Relaxed structures: AuCoO2

In AuCoO2, every Co atom was replaced by Rh or La. Each began in the structure of AuCoO2, and the atoms and the lattice relaxed within its symmetry.

AuCoO2 (R-3m), relaxed in PBEsol (Quantum ESPRESSO):
{"group": "R-3m", "cell": {"a": 2.858, "c": 18.278}, "sites": [["Au", "3b", 0, 0, 0.5], ["Co", "3a", 0, 0, 0], ["O", "6c", 0, 0, 0.3848]]}

AuCoO2 (R-3m), relaxed in LDA (GPAW):
{"group": "R-3m", "cell": {"a": 2.839, "c": 18.261}, "sites": [["Au", "3b", 0, 0, 0.5], ["Co", "3a", 0, 0, 0], ["O", "6c", 0, 0, 0.3844]]}

AuCoO2 (R-3m), relaxed in optB88-vdW (SIESTA):
{"group": "R-3m", "cell": {"a": 2.913, "c": 18.548}, "sites": [["Au", "3b", 0, 0, 0.5], ["Co", "3a", 0, 0, 0], ["O", "6c", 0, 0, 0.3845]]}

AuRhO2 (R-3m), relaxed in PBEsol (Quantum ESPRESSO):
{"group": "R-3m", "cell": {"a": 3.069, "c": 18.391}, "sites": [["Au", "3b", 0, 0, 0.5], ["O", "6c", 0, 0, 0.3876], ["Rh", "3a", 0, 0, 0]]}

AuRhO2 (R-3m), relaxed in LDA (GPAW):
{"group": "R-3m", "cell": {"a": 3.043, "c": 18.351}, "sites": [["Au", "3b", 0, 0, 0.5], ["O", "6c", 0, 0, 0.3871], ["Rh", "3a", 0, 0, 0]]}

AuRhO2 (R-3m), relaxed in optB88-vdW (SIESTA):
{"group": "R-3m", "cell": {"a": 3.119, "c": 18.687}, "sites": [["Au", "3b", 0, 0, 0.5], ["O", "6c", 0, 0, 0.3872], ["Rh", "3a", 0, 0, 0]]}

AuLaO2 (R-3m), relaxed in r2SCAN (VASP):
{"group": "R-3m", "cell": {"a": 3.875, "c": 17.86}, "sites": [["Au", "3b", 0, 0, 0.5], ["La", "3a", 0, 0, 0], ["O", "6c", 0, 0, 0.3877]]}

AuLaO2 (R-3m), relaxed in LDA (GPAW):
{"group": "R-3m", "cell": {"a": 3.822, "c": 17.651}, "sites": [["Au", "3b", 0, 0, 0.5], ["La", "3a", 0, 0, 0], ["O", "6c", 0, 0, 0.3871]]}

AuLaO2 (R-3m), relaxed in optB88-vdW (SIESTA):
{"group": "R-3m", "cell": {"a": 3.877, "c": 18.121}, "sites": [["Au", "3b", 0, 0, 0.5], ["La", "3a", 0, 0, 0], ["O", "6c", 0, 0, 0.3877]]}

AuRhO2 (R-3m), held on the lattice of AuCoO2, relaxed in r2SCAN (VASP):
{"group": "R-3m", "cell": {"a": 2.887, "c": 18.255}, "sites": [["Au", "3b", 0, 0, 0.5], ["O", "6c", 0, 0, 0.391], ["Rh", "3a", 0, 0, 0]]}

AuRhO2 (R-3m), held on the lattice of AuCoO2, relaxed in PBEsol (Quantum ESPRESSO):
{"group": "R-3m", "cell": {"a": 2.858, "c": 18.278}, "sites": [["Au", "3b", 0, 0, 0.5], ["O", "6c", 0, 0, 0.3912], ["Rh", "3a", 0, 0, 0]]}

AuRhO2 (R-3m), held on the lattice of AuCoO2, relaxed in LDA (GPAW):
{"group": "R-3m", "cell": {"a": 2.839, "c": 18.261}, "sites": [["Au", "3b", 0, 0, 0.5], ["O", "6c", 0, 0, 0.3906], ["Rh", "3a", 0, 0, 0]]}

AuRhO2 (R-3m), held on the lattice of AuCoO2, relaxed in optB88-vdW (SIESTA):
{"group": "R-3m", "cell": {"a": 2.913, "c": 18.55}, "sites": [["Au", "3b", 0, 0, 0.5], ["O", "6c", 0, 0, 0.3906], ["Rh", "3a", 0, 0, 0]]}
